Trigonal HfCrC2 from first principles

This crystal was modelled from ZrCrC2 (R-3m; itself made from ZrMoC2 by substitution) by replacing Zr by Hf.

The geometry is from PBEsol (our DFT code, 420 eV cutoff) under symmetry constraints. Single-point runs followed with revPBE (VASP). Values from the machine-learned potential MACE-MPA-0 follow a separate relaxation.

Computing times, on virtual CPUs of a shared Intel Xeon (Granite Rapids) server
Method | k-points | One run
PBEsol (our DFT code) | 14×14×14 | 2.5 min on 1 CPU
revPBE (VASP) | 14×14×14 | not given
MACE-MPA-0 | n/a | under 1 s on 1 CPU
One run is the wall time to compute the 4-atom cell from scratch, at fixed geometry with those k-points, plus any analysis of its bands, orbitals and charges, which differs between methods.

A machine-learned potential finds that this structure, once disturbed, distorts and gains at least 17 meV per atom. The density of states is a broadened average over interpolated bands, and can be 20% or more from the value at the Fermi level itself. The formation energy's elemental references include diamond-cubic C. The Fermi velocity is from interpolated bands, which at times puts it 10 to 20% too low. Bulk HfCrC2 was computed with parallel spins. At its relaxed geometry under PBEsol, the lower of two antiparallel starts ends about 15 meV per magnetic atom lower, so the moment, gap and stability given are not the ground state's.

Formation energy (eV/atom): PBEsol gives −0.356, MACE-MPA-0 gives −0.400
Spin moment per atom (μB): PBEsol gives 0.25, revPBE gives 0.36
Volume per atom (Å³): PBEsol gives 10.16, MACE-MPA-0 gives 10.17
Bulk modulus (GPa): MACE-MPA-0 gives 268
Density of states at E_F (states/eV per atom): PBEsol gives 0.71, revPBE gives 0.63
Mean Fermi velocity (10⁵ m/s): PBEsol gives 2.6, revPBE gives 3.0

It has no band gap in PBEsol, and the states at the Fermi level are mainly Cr d.

At 0 K, MACE-MPA-0 finds it unstable, with imaginary vibration in a supercell of 32 atoms (down to 74i cm⁻¹).

The crystal is trigonal (R-3m). Its primitive cell in extended XYZ format, in Å:
4
Lattice="-3.0915 0 0 1.5458 -2.6774 0 1.5458 0.8925 4.912" pbc="T T T"
C 0 0 3.827
C 0 -1.785 1.085
Cr 0 0 0
Hf 1.546 -0.892 2.456